Relaxed structures: Ga4PAs2Sb

In Ga4PAs2Sb, every P atom was replaced by N or Bi. Each began in the structure of Ga4PAs2Sb, and the atoms and the lattice relaxed within its symmetry.

Ga4PAs2Sb (Pmm2), relaxed in PBEsol (our DFT code):
{"group": "Pmm2", "cell": {"a": 4.041, "b": 8.096, "c": 5.702}, "sites": [["As", "2h", 0.5, 0.2618, 0.9995], ["Ga", "1c", 0.5, 0, 0.7816], ["Ga", "1d", 0.5, 0.5, 0.7289], ["Ga", "2g", 0, 0.27, 0.246], ["P", "1b", 0, 0.5, 0.4992], ["Sb", "1a", 0, 0, 0.4994]]}

Ga4PAs2Sb (Pmm2), relaxed in vdW-DF (SIESTA):
{"group": "Pmm2", "cell": {"a": 4.204, "b": 8.418, "c": 5.928}, "sites": [["As", "2h", 0.5, 0.2613, 0.9997], ["Ga", "1c", 0.5, 0, 0.7792], ["Ga", "1d", 0.5, 0.5, 0.7297], ["Ga", "2g", 0, 0.2697, 0.2469], ["P", "1b", 0, 0.5, 0.4983], ["Sb", "1a", 0, 0, 0.4997]]}

Ga4BiAs2Sb (Pmm2), relaxed in r2SCAN (our DFT code):
{"group": "Pmm2", "cell": {"a": 4.205, "b": 8.417, "c": 5.973}, "sites": [["As", "2h", 0.5, 0.2468, 0.9999], ["Bi", "1b", 0, 0.5, 0.4991], ["Ga", "1c", 0.5, 0, 0.7639], ["Ga", "1d", 0.5, 0.5, 0.7781], ["Ga", "2g", 0, 0.2444, 0.2292], ["Sb", "1a", 0, 0, 0.5005]]}

Ga4BiAs2Sb (Pmm2), relaxed in vdW-DF (SIESTA):
{"group": "Pmm2", "cell": {"a": 4.375, "b": 8.764, "c": 6.214}, "sites": [["As", "2h", 0.5, 0.2467, 0.9999], ["Bi", "1b", 0, 0.5, 0.4988], ["Ga", "1c", 0.5, 0, 0.7626], ["Ga", "1d", 0.5, 0.5, 0.777], ["Ga", "2g", 0, 0.2442, 0.2306], ["Sb", "1a", 0, 0, 0.5005]]}
